Relaxed structures: Ga2SSe2

One point defect at a time was put into Ga2SSe2: S vacancy; Se vacancy. The perfect cell has 30 atoms. Its lattice was held, and the atoms relaxed.

Ga2SSe2 (I41md), relaxed in HSE06:
{"group": "I4_1md", "cell": {"a": 7.022, "c": 11.363}, "sites": [["Ga", "8b", 0, 0.2627, 0.9999], ["S", "4a", 0, 0, 0.1103], ["Se", "8b", 0, 0.2536, 0.7866]]}

A neutral S vacancy in Ga2SSe2 (I41md), 30-atom cell, relaxed in HSE06:
29
Lattice="0 -7.022 0 -7.022 0 0 3.511 -3.511 -17.0452" pbc="T T T"
Ga -3.511 -8.88 -17.014
Ga -3.511 -5.164 -17.014
S 0 -7.022 -15.443
Se -3.511 -8.805 -14.593
Se -3.511 -5.239 -14.593
Ga -1.847 -7.022 -14.192
Ga 1.847 -7.022 -14.192
S 0 -3.511 -12.613
Se -1.781 -7.022 -11.767
Se 1.781 -7.022 -11.767
Ga 0 -8.686 -11.363
Ga 0 -5.358 -11.363
S -3.511 -3.511 -9.782
Se 0 -8.753 -8.938
Se 0 -5.291 -8.938
Ga -1.665 -3.511 -8.53
Ga 1.665 -3.511 -8.53
S -3.511 -7.022 -6.958
Se -5.289 -3.511 -6.108
Se -1.733 -3.511 -6.108
Ga -3.511 -5.186 -5.684
Ga -3.511 -1.836 -5.684
Se -3.511 -5.29 -3.284
Se -3.511 -1.732 -3.284
Ga -5.363 -7.022 -2.876
Ga -1.659 -7.022 -2.876
S 0 -3.511 -1.214
Se -5.236 -7.022 -0.41
Se -1.786 -7.022 -0.41

A neutral S vacancy in Ga2SSe2 (I41md), 30-atom cell, relaxed in PBEsol:
29
Lattice="0 -6.9559 0 -6.9559 0 0 3.4779 -3.4779 -16.834" pbc="T T T"
Ga -3.478 -8.796 -16.804
Ga -3.478 -5.115 -16.804
S 0 -6.956 -15.293
Se -3.478 -8.75 -14.389
Se -3.478 -5.162 -14.389
Ga -1.828 -6.956 -14.019
Ga 1.828 -6.956 -14.019
S 0 -3.478 -12.5
Se -1.792 -6.956 -11.6
Se 1.792 -6.956 -11.6
Ga 0 -8.606 -11.226
Ga 0 -5.306 -11.226
S -3.478 -3.478 -9.704
Se 0 -8.643 -8.807
Se 0 -5.269 -8.807
Ga -1.651 -3.478 -8.429
Ga 1.651 -3.478 -8.429
S -3.478 -6.956 -6.915
Se -5.265 -3.478 -6.012
Se -1.691 -3.478 -6.012
Ga -3.478 -5.139 -5.618
Ga -3.478 -1.817 -5.618
Se -3.478 -5.216 -3.222
Se -3.478 -1.74 -3.222
Ga -5.314 -6.956 -2.844
Ga -1.642 -6.956 -2.844
S 0 -3.478 -1.237
Se -5.156 -6.956 -0.385
Se -1.799 -6.956 -0.385

A neutral S vacancy in Ga2SSe2 (I41md), 30-atom cell, relaxed in r2SCAN:
29
Lattice="0 -7.0091 0 -7.0091 0 0 3.5045 -3.5045 -16.9062" pbc="T T T"
Ga -3.505 -8.864 -16.876
Ga -3.505 -5.154 -16.876
S 0 -7.009 -15.334
Se -3.505 -8.795 -14.461
Se -3.505 -5.223 -14.461
Ga -1.844 -7.009 -14.079
Ga 1.844 -7.009 -14.079
S 0 -3.505 -12.529
Se -1.784 -7.009 -11.66
Se 1.784 -7.009 -11.66
Ga 0 -8.67 -11.275
Ga 0 -5.348 -11.275
S -3.505 -3.505 -9.722
Se 0 -8.731 -8.856
Se 0 -5.287 -8.856
Ga -1.662 -3.505 -8.466
Ga 1.662 -3.505 -8.466
S -3.505 -7.009 -6.917
Se -5.285 -3.505 -6.049
Se -1.724 -3.505 -6.049
Ga -3.505 -5.175 -5.641
Ga -3.505 -1.834 -5.641
Se -3.505 -5.267 -3.245
Se -3.505 -1.742 -3.245
Ga -5.339 -7.009 -2.855
Ga -1.67 -7.009 -2.855
S 0 -3.505 -1.219
Se -5.22 -7.009 -0.396
Se -1.789 -7.009 -0.396

A neutral Se vacancy in Ga2SSe2 (I41md), 30-atom cell, relaxed in HSE06:
29
Lattice="0 -7.022 0 -7.022 0 0 3.511 -3.511 -17.0452" pbc="T T T"
Ga -3.297 -9.44 -16.946
S 0.08 -7.364 -15.499
Se -3.478 -5.559 -14.946
Se -3.379 -9.087 -14.54
Ga -1.764 -7.219 -14.257
Ga 1.901 -7.262 -14.216
S 0.017 -3.422 -12.559
Se -1.793 -6.955 -11.845
Se 1.765 -6.97 -11.787
Ga -0.027 -8.611 -11.286
Ga -0.042 -5.264 -11.306
S -3.647 -3.35 -9.614
Se -0.099 -8.566 -8.869
Se -0.165 -5.105 -8.859
Ga 1.527 -3.353 -8.365
Ga -1.818 -3.255 -8.342
S -3.631 -6.737 -6.784
Se -5.509 -3.328 -5.946
Se -1.98 -3.081 -5.892
Ga -3.619 -4.874 -5.565
Ga -3.924 -1.449 -5.346
S 0.043 -6.675 -4.166
Ga -4.948 -7.315 -3.29
Se -3.566 -5.146 -3.11
Ga -1.35 -5.977 -2.631
S 0.007 -4.167 -1.361
Se -5.161 -0.611 -0.76
Se -1.723 -0.29 -0.569
Ga -0.042 -2.091 -0.345

A neutral Se vacancy in Ga2SSe2 (I41md), 30-atom cell, relaxed in PBEsol:
29
Lattice="0 -6.9559 0 -6.9559 0 0 3.4779 -3.4779 -16.834" pbc="T T T"
Ga -3.266 -9.389 -16.733
S 0.089 -7.317 -15.346
Se -3.443 -5.492 -14.76
Se -3.342 -9.041 -14.326
Ga -1.741 -7.161 -14.088
Ga 1.888 -7.209 -14.034
S 0.02 -3.37 -12.438
Se -1.804 -6.875 -11.686
Se 1.776 -6.891 -11.613
Ga -0.041 -5.199 -11.167
Ga -0.028 -8.515 -11.139
S -3.616 -3.299 -9.525
Se -0.099 -8.443 -8.729
Se -0.17 -5.071 -8.724
Ga 1.511 -3.308 -8.254
Ga -1.804 -3.212 -8.231
S -3.596 -6.667 -6.735
Se -5.49 -3.29 -5.842
Se -1.939 -3.039 -5.785
Ga -3.595 -4.824 -5.49
Ga -3.876 -1.43 -5.276
S 0.035 -6.624 -4.161
Ga -4.896 -7.239 -3.254
Se -3.559 -5.066 -3.041
Ga -1.334 -5.906 -2.606
S 0.055 -4.162 -1.39
Se -5.087 -0.644 -0.747
Se -1.746 -0.308 -0.561
Ga -0.061 -2.097 -0.36

A neutral Se vacancy in Ga2SSe2 (I41md), 30-atom cell, relaxed in r2SCAN:
29
Lattice="0 -7.0091 0 -7.0091 0 0 3.5045 -3.5045 -16.9062" pbc="T T T"
Ga -3.294 -9.43 -16.812
S 0.077 -7.359 -15.389
Se -3.476 -5.549 -14.816
Se -3.375 -9.085 -14.409
Ga 1.895 -7.257 -14.101
Ga -1.765 -7.213 -14.144
S 0.019 -3.412 -12.467
Se 1.767 -6.955 -11.677
Se -1.797 -6.939 -11.738
Ga -0.028 -8.59 -11.193
Ga -0.043 -5.252 -11.213
S -3.64 -3.332 -9.546
Se -0.098 -8.538 -8.781
Se -0.165 -5.097 -8.77
Ga 1.523 -3.34 -8.294
Ga -1.813 -3.242 -8.27
S -3.621 -6.72 -6.746
Se -5.502 -3.317 -5.88
Se -1.966 -3.071 -5.825
Ga -3.613 -4.861 -5.522
Ga -3.907 -1.441 -5.298
S 0.041 -6.679 -4.159
Ga -4.934 -7.301 -3.267
Se -3.565 -5.127 -3.073
Ga -1.348 -5.966 -2.627
S 0.017 -4.162 -1.369
Se -5.144 -0.621 -0.748
Se -1.73 -0.296 -0.569
Ga -0.048 -2.091 -0.348
